Crystal record: Sb3AlN3P (P3m1)

This crystal was modelled from In3AlN3P (P3m1; itself made from InN by substitution) by replacing In by Sb.

We optimised the atoms and lattice with plane-wave r2SCAN in our DFT code, keeping the symmetry. For comparison we relaxed it with PBEsol (our DFT code) and the machine-learned potential MACE-MPA-0.

Computing times, on virtual CPUs of a shared AMD EPYC server
Method | k-points | One run
r2SCAN (our DFT code) | 11×11×3 | 76 s on 1 CPU
PBEsol (our DFT code) | 11×11×3 | 42 s on 1 CPU
MN15-L (VASP) | 11×11×3 | not given
r2SCAN+SOC (our DFT code) | 11×11×3 | 2.3 min on 1 CPU
HSE06 (our DFT code) | 9×9×3 | 96 s on 4 CPUs
HSE12 (our DFT code) | 9×9×3 | 1.7 min on 4 CPUs
MACE-MPA-0 | n/a | under 1 s on 1 CPU
One run is the wall time to compute the 8-atom cell from scratch, at fixed geometry with those k-points, plus any analysis of its bands, orbitals and charges, which differs between methods.

The cell's proportions changed by 48% as it relaxed. A machine-learned potential finds that this structure, once disturbed, distorts and gains at least 31 meV per atom. The formation energy's elemental references include orthorhombic P. The density of states is a broadened average over interpolated bands, and can be 20% or more from the value at the Fermi level itself.

The crystal is trigonal (P3m1). Its primitive cell in extended XYZ format, in Å:
8
Lattice="3.3321 0 0 -1.666 2.8857 0 0 0 17.4385" pbc="T T T"
N 0 0 6.837
N 1.666 0.962 4.636
N 1.666 0.962 11.512
Al 0 0 4.804
P 0 0 16.691
Sb 1.666 0.962 0.815
Sb 0 0 12.475
Sb 1.666 0.962 7.798

Property | Method and value
Formation energy (eV/atom) | r2SCAN gives 0.172, PBEsol gives 0.173, MACE-MPA-0 gives 0.099
Volume per atom (Å³) | r2SCAN gives 20.96, PBEsol gives 19.33, MACE-MPA-0 gives 22.12
Bulk modulus (GPa) | MACE-MPA-0 gives 30
Density of states at E_F (states/eV per atom) | r2SCAN gives 0.13, PBEsol gives 0.23
Highest phonon at Γ (cm⁻¹) | PBEsol gives 637, MACE-MPA-0 gives 568

It has no band gap in r2SCAN, and the states at the Fermi level are mainly Sb p and N p. It has none in HSE06 or HSE12 either. In VASP, PBEsol gives a volume per atom of 18.19 Å³ (while in our DFT code it gives 19.33 Å³).

At 0 K, PBEsol finds a vibration that is very soft or unstable. In r2SCAN it is unstable against its elements.